Crystal record: NbCr (Cmmm)

This crystal was modelled from NbMn (Cmmm; itself made from Mo by substitution) by replacing Mn by Cr.

How was it computed?
PBEsol: plane-wave DFT (VASP), gave the structure

Computing times, on virtual CPUs of a shared server
Method | k-points | One run
PBEsol (VASP) | 14×14×9 | 60 s on 1 CPU
r2SCAN (VASP) | 14×14×9 | 2.6 min on 1 CPU
One run is the wall time to compute the 2-atom cell from scratch, at fixed geometry with those k-points, plus any analysis of its bands, orbitals and charges, which differs between methods.

The density of states is a broadened average over interpolated bands, and can be 20% or more from the value at the Fermi level itself. The properties listed below are for a state with no moment on Cr. The Fermi velocity is from interpolated bands, which at times puts it 10 to 20% too low.

What does the calculation predict?
Property | PBEsol
Formation energy (eV/atom) | 0.166
Volume per atom (Å³) | 14.39
Density of states at E_F (states/eV per atom) | 0.78
Mean Fermi velocity (10⁵ m/s) | 5.7

It has no band gap in PBEsol, and the states at the Fermi level are mainly Cr d and Nb d. The machine-learned potential SevenNet-l3i5 has no result, as it relaxes the parent to another structure.

What is known of its stability?
In PBEsol it is unstable against its elements.

Where are the atoms?
The crystal is orthorhombic (Cmmm). Its primitive cell in fractional coordinates:
a, b, c = 2.72, 2.72, 4.158 Å; α, β, γ = 90°, 90°, 110.61°
Cr 0.5 0.5 0.5
Nb 0 0 0